Relaxed structures: In4TeSe2S

Biaxial strain was applied to In4TeSe2S in the (100) plane. Positive strain is tensile. Indices refer to the conventional cell of the ordered crystal (Cm). The atoms and the rest of the lattice relaxed, so that the only stress is the imposed one.

In4TeSe2S (Cm), relaxed in rVV10 (our DFT code):
{"group": "Cm", "cell": {"a": 17.081, "b": 4.152, "c": 7.18, "beta": 98.71}, "sites": [["In", "2a", 0.3281, 0.5, 0.9474], ["In", "2a", 0.3291, 0, 0.4341], ["In", "2a", 0.4964, 0, 0.4931], ["In", "2a", 0.4967, 0.5, 0.0085], ["S", "2a", 0.2622, 0, 0.0842], ["Se", "2a", 0.0737, 0.5, 0.1942], ["Se", "2a", 0.2558, 0.5, 0.5803], ["Te", "2a", 0.0849, 0, 0.7005]]}

In4TeSe2S (Cm), relaxed in LDA (GPAW):
{"group": "Cm", "cell": {"a": 16.627, "b": 4.002, "c": 6.917, "beta": 98.56}, "sites": [["In", "2a", 0.3289, 0.5, 0.9473], ["In", "2a", 0.3302, 0, 0.4354], ["In", "2a", 0.4956, 0.5, 0.0074], ["In", "2a", 0.4959, 0, 0.4934], ["S", "2a", 0.2619, 0, 0.0843], ["Se", "2a", 0.0735, 0.5, 0.1934], ["Se", "2a", 0.2554, 0.5, 0.5805], ["Te", "2a", 0.0855, 0, 0.7006]]}

In4TeSe2S (Cm), relaxed in HSE06+D3(BJ) (our DFT code):
{"group": "Cm", "cell": {"a": 16.722, "b": 4.016, "c": 6.95, "beta": 98.48}, "sites": [["In", "2a", 0.004, 0.5, 0.5084], ["In", "2a", 0.004, 0, 0.9916], ["In", "2a", 0.1702, 0.5, 0.5652], ["In", "2a", 0.1716, 0, 0.0518], ["S", "2a", 0.2381, 0.5, 0.9151], ["Se", "2a", 0.2435, 0, 0.4183], ["Se", "2a", 0.4261, 0, 0.8072], ["Te", "2a", 0.4155, 0.5, 0.3001]]}

In4TeSe2S (Cm), -1.5% biaxial strain in the (100) plane, relaxed in r2SCAN+D3(BJ) (our DFT code):
{"group": "Cm", "cell": {"a": 17.469, "b": 4.002, "c": 6.915, "beta": 98.31}, "sites": [["In", "2a", 0.0068, 0.5, 0.5053], ["In", "2a", 0.0069, 0, 0.9946], ["In", "2a", 0.1673, 0.5, 0.563], ["In", "2a", 0.1682, 0, 0.0535], ["S", "2a", 0.233, 0.5, 0.915], ["Se", "2a", 0.2404, 0, 0.419], ["Se", "2a", 0.432, 0, 0.807], ["Te", "2a", 0.4186, 0.5, 0.3003]]}

In4TeSe2S (Cm), -1.5% biaxial strain in the (100) plane, relaxed in rVV10 (our DFT code):
{"group": "Cm", "cell": {"a": 17.297, "b": 4.09, "c": 7.073, "beta": 98.58}, "sites": [["In", "2a", 0.0045, 0.5, 0.5055], ["In", "2a", 0.0046, 0, 0.9929], ["In", "2a", 0.1695, 0.5, 0.5648], ["In", "2a", 0.1707, 0, 0.0537], ["S", "2a", 0.2374, 0.5, 0.9162], ["Se", "2a", 0.2445, 0, 0.4208], ["Se", "2a", 0.4271, 0, 0.8053], ["Te", "2a", 0.4147, 0.5, 0.2985]]}

In4TeSe2S (Cm), -1.5% biaxial strain in the (100) plane, relaxed in HSE06+D3(BJ) (our DFT code):
{"group": "Cm", "cell": {"a": 16.896, "b": 3.956, "c": 6.846, "beta": 98.35}, "sites": [["In", "2a", 0.3294, 0.5, 0.9473], ["In", "2a", 0.3309, 0, 0.4358], ["In", "2a", 0.4949, 0.5, 0.0071], ["In", "2a", 0.4952, 0, 0.4929], ["S", "2a", 0.2619, 0, 0.0846], ["Se", "2a", 0.0736, 0.5, 0.1933], ["Se", "2a", 0.2558, 0.5, 0.5806], ["Te", "2a", 0.0853, 0, 0.7007]]}

In4TeSe2S (Cm), -1.5% biaxial strain in the (100) plane, relaxed in LDA (SIESTA):
{"group": "Cm", "cell": {"a": 16.799, "b": 3.978, "c": 6.878, "beta": 98.45}, "sites": [["In", "2a", 0.3291, 0.5, 0.9484], ["In", "2a", 0.3312, 0, 0.4345], ["In", "2a", 0.4949, 0.5, 0.0076], ["In", "2a", 0.4957, 0, 0.4929], ["S", "2a", 0.2594, 0, 0.0837], ["Se", "2a", 0.0756, 0.5, 0.1936], ["Se", "2a", 0.2544, 0.5, 0.5798], ["Te", "2a", 0.0866, 0, 0.7018]]}

In4TeSe2S (Cm), -3% biaxial strain in the (100) plane, relaxed in r2SCAN+D3(BJ) (our DFT code):
{"group": "Cm", "cell": {"a": 17.656, "b": 3.941, "c": 6.81, "beta": 98.22}, "sites": [["In", "2a", 0.3328, 0.5, 0.9454], ["In", "2a", 0.3338, 0, 0.438], ["In", "2a", 0.4921, 0.5, 0.0039], ["In", "2a", 0.4924, 0, 0.4964], ["S", "2a", 0.2671, 0, 0.0844], ["Se", "2a", 0.0676, 0.5, 0.1939], ["Se", "2a", 0.259, 0.5, 0.5797], ["Te", "2a", 0.0821, 0, 0.7007]]}

In4TeSe2S (Cm), -3% biaxial strain in the (100) plane, relaxed in rVV10 (our DFT code):
{"group": "Cm", "cell": {"a": 17.503, "b": 4.027, "c": 6.965, "beta": 98.49}, "sites": [["In", "2a", 0.0054, 0.5, 0.5038], ["In", "2a", 0.0058, 0, 0.9944], ["In", "2a", 0.1683, 0.5, 0.5637], ["In", "2a", 0.1697, 0, 0.0549], ["S", "2a", 0.237, 0.5, 0.9168], ["Se", "2a", 0.245, 0, 0.4222], ["Se", "2a", 0.4278, 0, 0.8046], ["Te", "2a", 0.4142, 0.5, 0.2973]]}

In4TeSe2S (Cm), -3% biaxial strain in the (100) plane, relaxed in HSE06+D3(BJ) (our DFT code):
{"group": "Cm", "cell": {"a": 17.068, "b": 3.895, "c": 6.741, "beta": 98.25}, "sites": [["In", "2a", 0.0056, 0.5, 0.5055], ["In", "2a", 0.0061, 0, 0.9943], ["In", "2a", 0.168, 0.5, 0.5632], ["In", "2a", 0.1697, 0, 0.0538], ["S", "2a", 0.2381, 0.5, 0.9159], ["Se", "2a", 0.245, 0, 0.4208], ["Se", "2a", 0.4267, 0, 0.806], ["Te", "2a", 0.4139, 0.5, 0.2982]]}

In4TeSe2S (Cm), -3% biaxial strain in the (100) plane, relaxed in LDA (SIESTA):
{"group": "Cm", "cell": {"a": 17.018, "b": 3.917, "c": 6.773, "beta": 98.36}, "sites": [["In", "2a", 0.0053, 0.5, 0.5053], ["In", "2a", 0.0064, 0, 0.9941], ["In", "2a", 0.1675, 0.5, 0.5644], ["In", "2a", 0.1697, 0, 0.0529], ["S", "2a", 0.2399, 0.5, 0.9167], ["Se", "2a", 0.2459, 0, 0.4218], ["Se", "2a", 0.4254, 0, 0.8057], ["Te", "2a", 0.4129, 0.5, 0.2969]]}

In4TeSe2S (Cm), -4.5% biaxial strain in the (100) plane, relaxed in r2SCAN+D3(BJ) (our DFT code):
{"group": "Cm", "cell": {"a": 17.84, "b": 3.88, "c": 6.704, "beta": 98.18}, "sites": [["In", "2a", 0.0084, 0.5, 0.5015], ["In", "2a", 0.0089, 0, 0.9977], ["In", "2a", 0.1652, 0.5, 0.5611], ["In", "2a", 0.1663, 0, 0.056], ["S", "2a", 0.2328, 0.5, 0.9164], ["Se", "2a", 0.2416, 0, 0.4221], ["Se", "2a", 0.4329, 0, 0.805], ["Te", "2a", 0.417, 0.5, 0.2979]]}

In4TeSe2S (Cm), -4.5% biaxial strain in the (100) plane, relaxed in rVV10 (our DFT code):
{"group": "Cm", "cell": {"a": 17.706, "b": 3.965, "c": 6.857, "beta": 98.43}, "sites": [["In", "2a", 0.3313, 0.5, 0.9437], ["In", "2a", 0.3329, 0, 0.4374], ["In", "2a", 0.493, 0.5, 0.0038], ["In", "2a", 0.4938, 0, 0.4982], ["S", "2a", 0.2634, 0, 0.0826], ["Se", "2a", 0.0714, 0.5, 0.1963], ["Se", "2a", 0.2546, 0.5, 0.5761], ["Te", "2a", 0.0865, 0, 0.7042]]}

In4TeSe2S (Cm), -4.5% biaxial strain in the (100) plane, relaxed in LDA (GPAW):
{"group": "Cm", "cell": {"a": 17.265, "b": 3.822, "c": 6.605, "beta": 98.32}, "sites": [["In", "2a", 0.3323, 0.5, 0.943], ["In", "2a", 0.334, 0, 0.4391], ["In", "2a", 0.4919, 0.5, 0.0016], ["In", "2a", 0.4931, 0, 0.4999], ["S", "2a", 0.2635, 0, 0.0828], ["Se", "2a", 0.0707, 0.5, 0.1959], ["Se", "2a", 0.2541, 0.5, 0.5758], ["Te", "2a", 0.0874, 0, 0.7042]]}

In4TeSe2S (Cm), -4.5% biaxial strain in the (100) plane, relaxed in HSE06+D3(BJ) (our DFT code):
{"group": "Cm", "cell": {"a": 17.244, "b": 3.835, "c": 6.637, "beta": 98.17}, "sites": [["In", "2a", 0.0063, 0.5, 0.5035], ["In", "2a", 0.0072, 0, 0.9961], ["In", "2a", 0.1669, 0.5, 0.5621], ["In", "2a", 0.1689, 0, 0.055], ["S", "2a", 0.2381, 0.5, 0.9163], ["Se", "2a", 0.2457, 0, 0.4225], ["Se", "2a", 0.4271, 0, 0.8052], ["Te", "2a", 0.4129, 0.5, 0.2969]]}

In4TeSe2S (Cm), -4.5% biaxial strain in the (100) plane, other dimensions held, relaxed in r2SCAN+D3(BJ) (our DFT code):
{"group": "Cm", "cell": {"a": 17.259, "b": 3.88, "c": 6.704, "beta": 98.05}, "sites": [["In", "2a", 0.0062, 0.5, 0.5045], ["In", "2a", 0.0071, 0, 0.9955], ["In", "2a", 0.1669, 0.5, 0.5624], ["In", "2a", 0.169, 0, 0.0539], ["S", "2a", 0.2378, 0.5, 0.9153], ["Se", "2a", 0.2446, 0, 0.4212], ["Se", "2a", 0.4276, 0, 0.8065], ["Te", "2a", 0.4139, 0.5, 0.2984]]}

In4TeSe2S (Cm), -4.5% biaxial strain in the (100) plane, other dimensions held, relaxed in rVV10 (our DFT code):
{"group": "Cm", "cell": {"a": 17.064, "b": 3.965, "c": 6.857, "beta": 98.32}, "sites": [["In", "2a", 0.3285, 0.5, 0.9468], ["In", "2a", 0.3311, 0, 0.436], ["In", "2a", 0.4949, 0.5, 0.0066], ["In", "2a", 0.496, 0, 0.4939], ["S", "2a", 0.2578, 0, 0.084], ["Se", "2a", 0.0775, 0.5, 0.1942], ["Se", "2a", 0.2519, 0.5, 0.5776], ["Te", "2a", 0.0892, 0, 0.7032]]}

In4TeSe2S (Cm), -4.5% biaxial strain in the (100) plane, other dimensions held, relaxed in HSE06+D3(BJ) (our DFT code):
{"group": "Cm", "cell": {"a": 16.706, "b": 3.835, "c": 6.637, "beta": 98.09}, "sites": [["In", "2a", 0.0043, 0.5, 0.5066], ["In", "2a", 0.0057, 0, 0.9932], ["In", "2a", 0.1684, 0.5, 0.5638], ["In", "2a", 0.1714, 0, 0.0531], ["S", "2a", 0.2427, 0.5, 0.9155], ["Se", "2a", 0.2481, 0, 0.4219], ["Se", "2a", 0.4221, 0, 0.8066], ["Te", "2a", 0.4105, 0.5, 0.2969]]}

In4TeSe2S (Cm), -4.5% biaxial strain in the (100) plane, other dimensions held, relaxed in LDA (SIESTA):
{"group": "Cm", "cell": {"a": 16.561, "b": 3.856, "c": 6.668, "beta": 98.19}, "sites": [["In", "2a", 0.0035, 0.5, 0.5085], ["In", "2a", 0.0057, 0, 0.9921], ["In", "2a", 0.1681, 0.5, 0.5654], ["In", "2a", 0.1721, 0, 0.0506], ["S", "2a", 0.2459, 0.5, 0.9157], ["Se", "2a", 0.2492, 0, 0.4221], ["Se", "2a", 0.4192, 0, 0.8073], ["Te", "2a", 0.4094, 0.5, 0.296]]}
